Relaxed structures: Ag2SnS2Te

Films of Ag2SnS2Te with (100) faces were cut to different thicknesses. Each has the bulk's composition, and bare surfaces. Indices refer to the conventional cell of the ordered crystal (Cmc21). The in-plane lattice was held at the bulk's, and all atoms relaxed.

The (100) surface of Ag2SnS2Te (Cmc21), 6.1 Å film, relaxed in HSE06:
12
Lattice="7.1171 0 0 0 7.4317 0 0 0 17.4804" pbc="T T F"
S 1.121 2.23 6.646
S 4.68 5.201 6.646
Ag 3.321 3.199 6.959
Ag 6.879 4.233 6.959
Sn 0.512 1.269 8.74
Te 4.831 1.387 8.74
Te 1.272 6.045 8.74
Sn 4.071 6.163 8.74
Ag 3.321 3.199 10.521
Ag 6.879 4.233 10.521
S 1.121 2.23 10.834
S 4.68 5.201 10.834

The (100) surface of Ag2SnS2Te (Cmc21), 6.1 Å film, relaxed in PBEsol:
12
Lattice="7.0148 0 0 0 7.2925 0 0 0 17.4804" pbc="T T F"
S 1.132 2.198 6.624
S 4.639 5.095 6.624
Ag 3.264 3.171 7.039
Ag 6.772 4.121 7.039
Sn 0.505 1.249 8.74
Te 4.724 1.428 8.74
Te 1.217 5.864 8.74
Sn 4.013 6.044 8.74
Ag 3.264 3.171 10.441
Ag 6.772 4.121 10.441
S 1.132 2.198 10.857
S 4.639 5.095 10.857

The (100) surface of Ag2SnS2Te (Cmc21), 6.1 Å film, relaxed in r2SCAN:
12
Lattice="7.1162 0 0 0 7.3859 0 0 0 17.4804" pbc="T T F"
S 1.154 2.195 6.642
S 4.712 5.191 6.642
Ag 3.285 3.258 7
Ag 6.843 4.128 7
Sn 0.515 1.228 8.74
Te 4.832 1.435 8.74
Te 1.274 5.951 8.74
Sn 4.073 6.158 8.74
Ag 3.285 3.258 10.48
Ag 6.843 4.128 10.48
S 1.154 2.195 10.838
S 4.712 5.191 10.838

The (100) surface of Ag2SnS2Te (Cmc21), 12.3 Å film, relaxed in HSE06:
24
Lattice="7.1171 0 0 0 7.4317 0 0 0 23.6276" pbc="T T F"
S 1.057 2.168 6.637
S 4.616 5.264 6.637
Ag 3.014 3.499 6.792
Ag 6.573 3.933 6.792
Te 4.807 1.362 8.556
Te 1.248 6.07 8.556
Sn 0.479 1.289 8.806
Sn 4.037 6.143 8.806
S 1.149 2.42 10.781
Ag 3.721 2.608 10.846
Ag 0.162 4.824 10.846
S 4.708 5.012 10.781
Ag 0.162 1.108 12.782
S 4.708 1.296 12.847
S 1.149 6.136 12.847
Ag 3.721 6.323 12.782
Sn 4.037 2.427 14.821
Sn 0.479 5.005 14.821
Te 1.248 2.354 15.071
Te 4.807 5.078 15.071
Ag 6.573 0.217 16.836
Ag 3.014 7.215 16.836
S 4.616 1.548 16.99
S 1.057 5.884 16.99

The (100) surface of Ag2SnS2Te (Cmc21), 12.3 Å film, relaxed in PBEsol:
24
Lattice="7.0148 0 0 0 7.2925 0 0 0 23.6276" pbc="T T F"
S 1.097 2.121 6.796
S 4.605 5.171 6.796
Ag 2.975 3.486 7.041
Ag 6.482 3.806 7.041
Te 4.699 1.438 8.531
Te 1.192 5.854 8.531
Sn 0.453 1.229 8.977
Sn 3.961 6.064 8.977
Ag 3.645 2.578 10.797
Ag 0.137 4.715 10.797
S 1.153 2.409 10.94
S 4.661 4.884 10.94
S 4.661 1.238 12.687
S 1.153 6.055 12.687
Ag 0.137 1.069 12.83
Ag 3.645 6.224 12.83
Sn 3.961 2.418 14.651
Sn 0.453 4.875 14.651
Te 1.192 2.208 15.096
Te 4.699 5.084 15.096
Ag 6.482 0.16 16.586
Ag 2.975 7.132 16.586
S 4.605 1.525 16.832
S 1.097 5.767 16.832

The (100) surface of Ag2SnS2Te (Cmc21), 12.3 Å film, relaxed in r2SCAN:
24
Lattice="7.1162 0 0 0 7.3859 0 0 0 23.6276" pbc="T T F"
S 1.09 2.152 6.696
S 4.648 5.234 6.696
Ag 3.026 3.496 6.906
Ag 6.584 3.89 6.906
Te 4.79 1.404 8.538
Te 1.232 5.982 8.538
Sn 0.466 1.261 8.865
Sn 4.024 6.125 8.865
S 1.153 2.399 10.843
Ag 3.699 2.619 10.819
Ag 0.141 4.767 10.819
S 4.712 4.987 10.843
Ag 0.141 1.074 12.809
S 4.712 1.294 12.785
S 1.153 6.092 12.785
Ag 3.699 6.312 12.809
Sn 4.024 2.432 14.763
Sn 0.466 4.954 14.763
Te 1.232 2.289 15.09
Te 4.79 5.097 15.09
Ag 6.584 0.197 16.721
Ag 3.026 7.189 16.721
S 4.648 1.541 16.931
S 1.09 5.845 16.931

The (100) surface of Ag2SnS2Te (Cmc21), 18.4 Å film, relaxed in HSE06:
36
Lattice="7.1171 0 0 0 7.4317 0 0 0 29.7749" pbc="T T F"
S 1.01 2.167 6.558
S 4.569 5.265 6.558
Ag 2.97 3.496 6.716
Ag 6.528 3.935 6.716
Te 4.762 1.361 8.526
Te 1.203 6.07 8.526
Sn 0.439 1.295 8.731
Sn 3.998 6.137 8.731
S 1.109 2.435 10.701
S 4.667 4.997 10.701
Ag 3.682 2.59 10.838
Ag 0.123 4.842 10.838
Ag 0.08 1.088 12.641
Ag 3.639 6.344 12.641
S 4.65 1.271 12.838
S 1.092 6.16 12.838
Sn 4.043 2.321 14.887
Te 1.236 2.431 14.887
Te 4.794 5.001 14.887
Sn 0.484 5.111 14.887
S 4.65 1.271 16.937
S 1.092 6.16 16.937
Ag 0.08 1.088 17.134
Ag 3.639 6.344 17.134
Ag 3.682 2.59 18.937
Ag 0.123 4.842 18.937
S 1.109 2.435 19.074
S 4.667 4.997 19.074
Sn 0.439 1.295 21.044
Sn 3.998 6.137 21.044
Te 4.762 1.361 21.249
Te 1.203 6.07 21.249
Ag 2.97 3.496 23.059
Ag 6.528 3.935 23.059
S 1.01 2.167 23.217
S 4.569 5.265 23.217

The (100) surface of Ag2SnS2Te (Cmc21), 18.4 Å film, relaxed in PBEsol:
36
Lattice="7.0148 0 0 0 7.2925 0 0 0 29.7749" pbc="T T F"
S 1.058 2.125 6.745
S 4.566 5.168 6.745
Ag 2.96 3.46 6.998
Ag 6.468 3.833 6.998
Te 4.655 1.434 8.577
Te 1.147 5.858 8.577
Sn 0.425 1.248 8.931
Sn 3.932 6.044 8.931
S 1.118 2.427 10.893
Ag 3.623 2.541 10.876
Ag 0.115 4.751 10.876
S 4.625 4.865 10.893
Ag 0.043 1.042 12.69
Ag 3.55 6.25 12.69
S 4.583 1.229 12.801
S 1.076 6.063 12.801
Te 1.165 2.318 14.887
Sn 3.975 2.269 14.887
Sn 0.468 5.024 14.887
Te 4.672 4.975 14.887
S 4.583 1.229 16.974
S 1.076 6.063 16.974
Ag 0.043 1.042 17.085
Ag 3.55 6.25 17.085
S 1.118 2.427 18.882
Ag 3.623 2.541 18.899
Ag 0.115 4.751 18.899
S 4.625 4.865 18.882
Sn 0.425 1.248 20.844
Sn 3.932 6.044 20.844
Te 4.655 1.434 21.198
Te 1.147 5.858 21.198
Ag 2.96 3.46 22.777
Ag 6.468 3.833 22.777
S 1.058 2.125 23.03
S 4.566 5.168 23.03

The (100) surface of Ag2SnS2Te (Cmc21), 18.4 Å film, relaxed in r2SCAN:
36
Lattice="7.1162 0 0 0 7.3859 0 0 0 29.7749" pbc="T T F"
S 1.046 2.152 6.619
S 4.605 5.233 6.619
Ag 2.992 3.486 6.835
Ag 6.55 3.9 6.835
Te 4.748 1.402 8.536
Te 1.19 5.984 8.536
Sn 0.433 1.272 8.791
Sn 3.991 6.114 8.791
S 1.119 2.421 10.764
S 4.677 4.965 10.764
Ag 3.672 2.589 10.851
Ag 0.113 4.797 10.851
Ag 0.054 1.049 12.644
Ag 3.613 6.337 12.644
S 4.652 1.271 12.824
S 1.094 6.115 12.824
Sn 4.03 2.318 14.887
Te 1.213 2.37 14.887
Te 4.772 5.016 14.887
Sn 0.472 5.068 14.887
S 4.652 1.271 16.951
S 1.094 6.115 16.951
Ag 0.054 1.049 17.131
Ag 3.613 6.337 17.131
Ag 3.672 2.589 18.924
Ag 0.113 4.797 18.924
S 1.119 2.421 19.011
S 4.677 4.965 19.011
Sn 0.433 1.272 20.983
Sn 3.991 6.114 20.983
Te 4.748 1.402 21.239
Te 1.19 5.984 21.239
Ag 2.992 3.486 22.94
Ag 6.55 3.9 22.94
S 1.046 2.152 23.156
S 4.605 5.233 23.156
